Computed properties of La4ZnCdSi4 (Cm)

La4ZnCdSi4 was modelled from La2ZnSi2 (C2/m) by replacing 50% of the Zn by Cd in an ordered pattern.

Method
r2SCAN: meta-GGA DFT (VASP), gave the structure
PBEsol: plane-wave DFT (VASP), relaxed for itself
PET-OMAD-S: machine-learned potential, relaxed for itself

Computing times, on virtual CPUs of a shared Intel Xeon server
Method | k-points | One run
r2SCAN (VASP) | 8×8×3 | 4.8 min on 16 CPUs
PBEsol (VASP) | 8×8×3 | 3.1 min on 4 CPUs
PET-OMAD-S | n/a | under 1 s on 1 CPU
One run is the wall time to compute the 10-atom cell from scratch, at fixed geometry with those k-points, plus any analysis of its bands, orbitals and charges, which differs between methods.

The density of states is a broadened average over interpolated bands, and can be 20% or more from the value at the Fermi level itself.

Structure
Monoclinic, Cm (No. 8), with a = 11.430 Å, b = 4.442 Å, c = 11.087 Å, β = 119.9°
Si 2a (0.0418, 0, 0.9146), 2a (0.9590, 0, 0.0715), 2a (0.3950, 0, 0.3898), 2a (0.5989, 0, 0.6186)
Cd 2a (0.4744, 0, 0.2028)
Zn 2a (0.5279, 0, 0.7981)
La 2a (0.1222, 0, 0.4345), 2a (0.8785, 0, 0.5764), 2a (0.2819, 0, 0.8492), 2a (0.7205, 0, 0.1446)

Properties
Formation energy (eV/atom): r2SCAN gives −0.674, PBEsol gives −0.634, PET-OMAD-S gives −0.632
Volume per atom (Å³): r2SCAN gives 24.41, PBEsol gives 23.20, PET-OMAD-S gives 23.13
Bulk modulus (GPa): PET-OMAD-S gives 65
Density of states within 0.4 eV of E_F (states/eV per atom): r2SCAN gives 0.44, PBEsol gives 0.52

It has no band gap in r2SCAN. r2SCAN in the program GPAW has no result, as it didn't converge within the allowed steps.

Stability
At 0 K, PET-OMAD-S finds no imaginary vibration in a supercell of 40 atoms. Its r2SCAN energy of mixing from La2ZnSi2 and La2CdSi2 in the C2/m structure is +7 meV/atom.